Relaxed structures: Au3In4Bi3

In Au3In4Bi3, one Au atom in 9 (next to 3 Au and 4 In) was replaced by Cu or Zn. All runs used one cell of 30 atoms, in which the atoms and the lattice relaxed.

Au3In4Bi3 (P3m1), relaxed in r2SCAN:
{"group": "P3m1", "cell": {"a": 4.502, "c": 15.407}, "sites": [["Au", "1a", 0, 0, 0.4005], ["Au", "1a", 0, 0, 0.8811], ["Au", "1c", "2/3", "1/3", 0.4797], ["Bi", "1b", "1/3", "2/3", 0.1256], ["Bi", "1b", "1/3", "2/3", 0.5747], ["Bi", "1c", "2/3", "1/3", 0.9689], ["In", "1a", 0, 0, 0.2176], ["In", "1a", 0, 0, 0.6942], ["In", "1b", "1/3", "2/3", 0.3435], ["In", "1b", "1/3", "2/3", 0.8141]]}

Au3In4Bi3 (P3m1), relaxed in PBEsol:
{"group": "P3m1", "cell": {"a": 4.475, "c": 15.139}, "sites": [["Au", "1a", 0, 0, 0.4033], ["Au", "1a", 0, 0, 0.8841], ["Au", "1c", "2/3", "1/3", 0.4791], ["Bi", "1b", "1/3", "2/3", 0.1204], ["Bi", "1b", "1/3", "2/3", 0.5704], ["Bi", "1c", "2/3", "1/3", 0.973], ["In", "1a", 0, 0, 0.2179], ["In", "1a", 0, 0, 0.6951], ["In", "1b", "1/3", "2/3", 0.3421], ["In", "1b", "1/3", "2/3", 0.8146]]}

Au3In4Bi3 (P3m1), relaxed in r2SCAN+D3(BJ)-ATM:
{"group": "P3m1", "cell": {"a": 4.48, "c": 15.303}, "sites": [["Au", "1a", 0, 0, 0.1183], ["Au", "1a", 0, 0, 0.5991], ["Au", "1b", "1/3", "2/3", 0.5204], ["Bi", "1b", "1/3", "2/3", 0.0301], ["Bi", "1c", "2/3", "1/3", 0.4242], ["Bi", "1c", "2/3", "1/3", 0.8758], ["In", "1a", 0, 0, 0.3056], ["In", "1a", 0, 0, 0.7827], ["In", "1c", "2/3", "1/3", 0.1865], ["In", "1c", "2/3", "1/3", 0.6573]]}

Au3In4Bi3 (P3m1), relaxed in HISS:
{"group": "P3m1", "cell": {"a": 4.501, "c": 15.284}, "sites": [["Au", "1a", 0, 0, 0.4011], ["Au", "1a", 0, 0, 0.8824], ["Au", "1b", "1/3", "2/3", 0.4793], ["Bi", "1b", "1/3", "2/3", 0.9679], ["Bi", "1c", "2/3", "1/3", 0.1274], ["Bi", "1c", "2/3", "1/3", 0.5715], ["In", "1a", 0, 0, 0.217], ["In", "1a", 0, 0, 0.6938], ["In", "1c", "2/3", "1/3", 0.3436], ["In", "1c", "2/3", "1/3", 0.8159]]}

Au3In4Bi3 (P3m1), relaxed in HSE06:
{"group": "P3m1", "cell": {"a": 4.524, "c": 15.262}, "sites": [["Au", "1a", 0, 0, 0.402], ["Au", "1a", 0, 0, 0.884], ["Au", "1c", "2/3", "1/3", 0.4794], ["Bi", "1b", "1/3", "2/3", 0.1242], ["Bi", "1b", "1/3", "2/3", 0.5697], ["Bi", "1c", "2/3", "1/3", 0.9703], ["In", "1a", 0, 0, 0.2168], ["In", "1a", 0, 0, 0.6938], ["In", "1b", "1/3", "2/3", 0.3431], ["In", "1b", "1/3", "2/3", 0.8167]]}

Cu substituting for Au (next to 3 Au and 4 In) in Au3In4Bi3 (P3m1), 1 in 9, relaxed in r2SCAN:
{"group": "P31m", "cell": {"a": 7.776, "c": 15.295}, "sites": [["Au", "1a", 0, 0, 0.8797], ["Au", "2b", "1/3", "2/3", 0.3982], ["Au", "2b", "1/3", "2/3", 0.8813], ["Au", "3c", 0, 0.3197, 0.4712], ["Bi", "3c", 0, 0.333, 0.9702], ["Bi", "3c", 0, 0.6632, 0.5755], ["Bi", "3c", 0, 0.6722, 0.1266], ["Cu", "1a", 0, 0, 0.4077], ["In", "1a", 0, 0, 0.2274], ["In", "1a", 0, 0, 0.6904], ["In", "2b", "1/3", "2/3", 0.2168], ["In", "2b", "1/3", "2/3", 0.6936], ["In", "3c", 0, 0.6669, 0.8128], ["In", "3c", 0, 0.6805, 0.3487]]}

Cu substituting for Au (next to 3 Au and 4 In) in Au3In4Bi3 (P3m1), 1 in 9, relaxed in PBEsol:
{"group": "P31m", "cell": {"a": 7.721, "c": 15.078}, "sites": [["Au", "1a", 0, 0, 0.8835], ["Au", "2b", "1/3", "2/3", 0.4018], ["Au", "2b", "1/3", "2/3", 0.884], ["Au", "3c", 0, 0.3207, 0.4718], ["Bi", "3c", 0, 0.3343, 0.9743], ["Bi", "3c", 0, 0.6606, 0.5694], ["Bi", "3c", 0, 0.6712, 0.1218], ["Cu", "1a", 0, 0, 0.4104], ["In", "1a", 0, 0, 0.2271], ["In", "1a", 0, 0, 0.6909], ["In", "2b", "1/3", "2/3", 0.2182], ["In", "2b", "1/3", "2/3", 0.6949], ["In", "3c", 0, 0.6678, 0.8133], ["In", "3c", 0, 0.68, 0.3462]]}

Cu substituting for Au (next to 3 Au and 4 In) in Au3In4Bi3 (P3m1), 1 in 9, relaxed in r2SCAN+D3(BJ)-ATM:
{"group": "P31m", "cell": {"a": 7.739, "c": 15.203}, "sites": [["Au", "1a", 0, 0, 0.8804], ["Au", "2b", "1/3", "2/3", 0.3989], ["Au", "2b", "1/3", "2/3", 0.8818], ["Au", "3c", 0, 0.3195, 0.4713], ["Bi", "3c", 0, 0.3332, 0.9712], ["Bi", "3c", 0, 0.6628, 0.576], ["Bi", "3c", 0, 0.6718, 0.1253], ["Cu", "1a", 0, 0, 0.4076], ["In", "1a", 0, 0, 0.2268], ["In", "1a", 0, 0, 0.6905], ["In", "2b", "1/3", "2/3", 0.217], ["In", "2b", "1/3", "2/3", 0.6938], ["In", "3c", 0, 0.667, 0.8122], ["In", "3c", 0, 0.6805, 0.3478]]}

Cu substituting for Au (next to 3 Au and 4 In) in Au3In4Bi3 (P3m1), 1 in 9, relaxed in HISS:
{"group": "P31m", "cell": {"a": 7.776, "c": 15.183}, "sites": [["Au", "1a", 0, 0, 0.8809], ["Au", "2b", "1/3", "2/3", 0.3986], ["Au", "2b", "1/3", "2/3", 0.8822], ["Au", "3c", 0, 0.3243, 0.4722], ["Bi", "3c", 0, 0.333, 0.9691], ["Bi", "3c", 0, 0.6648, 0.5722], ["Bi", "3c", 0, 0.6725, 0.1279], ["Cu", "1a", 0, 0, 0.4115], ["In", "1a", 0, 0, 0.2274], ["In", "1a", 0, 0, 0.6907], ["In", "2b", "1/3", "2/3", 0.2159], ["In", "2b", "1/3", "2/3", 0.6927], ["In", "3c", 0, 0.6667, 0.8144], ["In", "3c", 0, 0.6795, 0.3478]]}

Cu substituting for Au (next to 3 Au and 4 In) in Au3In4Bi3 (P3m1), 1 in 9, relaxed in HSE06:
{"group": "P31m", "cell": {"a": 7.809, "c": 15.191}, "sites": [["Au", "1a", 0, 0, 0.8832], ["Au", "2b", "1/3", "2/3", 0.3994], ["Au", "2b", "1/3", "2/3", 0.8838], ["Au", "3c", 0, 0.3243, 0.4727], ["Bi", "3c", 0, 0.3339, 0.9715], ["Bi", "3c", 0, 0.6638, 0.5692], ["Bi", "3c", 0, 0.6721, 0.1251], ["Cu", "1a", 0, 0, 0.4126], ["In", "1a", 0, 0, 0.2269], ["In", "1a", 0, 0, 0.6907], ["In", "2b", "1/3", "2/3", 0.2159], ["In", "2b", "1/3", "2/3", 0.6931], ["In", "3c", 0, 0.6672, 0.8156], ["In", "3c", 0, 0.6795, 0.3466]]}

Zn substituting for Au (next to 3 Au and 4 In) in Au3In4Bi3 (P3m1), 1 in 9, relaxed in r2SCAN:
{"group": "P31m", "cell": {"a": 7.803, "c": 15.286}, "sites": [["Au", "1a", 0, 0, 0.879], ["Au", "2b", "1/3", "2/3", 0.3951], ["Au", "2b", "1/3", "2/3", 0.8797], ["Au", "3c", 0, 0.3258, 0.4702], ["Bi", "3c", 0, 0.3347, 0.9692], ["Bi", "3c", 0, 0.6608, 0.5787], ["Bi", "3c", 0, 0.6744, 0.1248], ["In", "1a", 0, 0, 0.2295], ["In", "1a", 0, 0, 0.6903], ["In", "2b", "1/3", "2/3", 0.2135], ["In", "2b", "1/3", "2/3", 0.6932], ["In", "3c", 0, 0.6671, 0.8124], ["In", "3c", 0, 0.6777, 0.3469], ["Zn", "1a", 0, 0, 0.4313]]}

Zn substituting for Au (next to 3 Au and 4 In) in Au3In4Bi3 (P3m1), 1 in 9, relaxed in PBEsol:
{"group": "P31m", "cell": {"a": 7.729, "c": 15.137}, "sites": [["Au", "1a", 0, 0, 0.8827], ["Au", "2b", "1/3", "2/3", 0.3984], ["Au", "2b", "1/3", "2/3", 0.8824], ["Au", "3c", 0, 0.3274, 0.4715], ["Bi", "3c", 0, 0.3353, 0.9729], ["Bi", "3c", 0, 0.6596, 0.572], ["Bi", "3c", 0, 0.6729, 0.1206], ["In", "1a", 0, 0, 0.2283], ["In", "1a", 0, 0, 0.6916], ["In", "2b", "1/3", "2/3", 0.215], ["In", "2b", "1/3", "2/3", 0.6949], ["In", "3c", 0, 0.6678, 0.8131], ["In", "3c", 0, 0.6784, 0.344], ["Zn", "1a", 0, 0, 0.434]]}

Zn substituting for Au (next to 3 Au and 4 In) in Au3In4Bi3 (P3m1), 1 in 9, relaxed in r2SCAN+D3(BJ)-ATM:
{"group": "P31m", "cell": {"a": 7.762, "c": 15.205}, "sites": [["Au", "1a", 0, 0, 0.8798], ["Au", "2b", "1/3", "2/3", 0.3958], ["Au", "2b", "1/3", "2/3", 0.8803], ["Au", "3c", 0, 0.326, 0.4707], ["Bi", "3c", 0, 0.3347, 0.9702], ["Bi", "3c", 0, 0.6607, 0.5786], ["Bi", "3c", 0, 0.674, 0.1237], ["In", "1a", 0, 0, 0.2289], ["In", "1a", 0, 0, 0.6905], ["In", "2b", "1/3", "2/3", 0.2137], ["In", "2b", "1/3", "2/3", 0.6935], ["In", "3c", 0, 0.6672, 0.812], ["In", "3c", 0, 0.6781, 0.3459], ["Zn", "1a", 0, 0, 0.4309]]}

Zn substituting for Au (next to 3 Au and 4 In) in Au3In4Bi3 (P3m1), 1 in 9, relaxed in HISS:
{"group": "P31m", "cell": {"a": 7.806, "c": 15.144}, "sites": [["Au", "1a", 0, 0, 0.8795], ["Au", "2b", "1/3", "2/3", 0.3959], ["Au", "2b", "1/3", "2/3", 0.8804], ["Au", "3c", 0, 0.3282, 0.4702], ["Bi", "3c", 0, 0.3343, 0.9679], ["Bi", "3c", 0, 0.6626, 0.5774], ["Bi", "3c", 0, 0.6745, 0.1265], ["In", "1a", 0, 0, 0.2295], ["In", "1a", 0, 0, 0.6897], ["In", "2b", "1/3", "2/3", 0.2125], ["In", "2b", "1/3", "2/3", 0.6919], ["In", "3c", 0, 0.6667, 0.8134], ["In", "3c", 0, 0.6757, 0.3469], ["Zn", "1a", 0, 0, 0.4329]]}

Zn substituting for Au (next to 3 Au and 4 In) in Au3In4Bi3 (P3m1), 1 in 9, relaxed in HSE06:
{"group": "P31m", "cell": {"a": 7.829, "c": 15.191}, "sites": [["Au", "1a", 0, 0, 0.8819], ["Au", "2b", "1/3", "2/3", 0.3966], ["Au", "2b", "1/3", "2/3", 0.8814], ["Au", "3c", 0, 0.3286, 0.4713], ["Bi", "3c", 0, 0.3355, 0.97], ["Bi", "3c", 0, 0.6614, 0.5745], ["Bi", "3c", 0, 0.6741, 0.1235], ["In", "1a", 0, 0, 0.2287], ["In", "1a", 0, 0, 0.6904], ["In", "2b", "1/3", "2/3", 0.2125], ["In", "2b", "1/3", "2/3", 0.6926], ["In", "3c", 0, 0.6675, 0.8144], ["In", "3c", 0, 0.6763, 0.3452], ["Zn", "1a", 0, 0, 0.436]]}
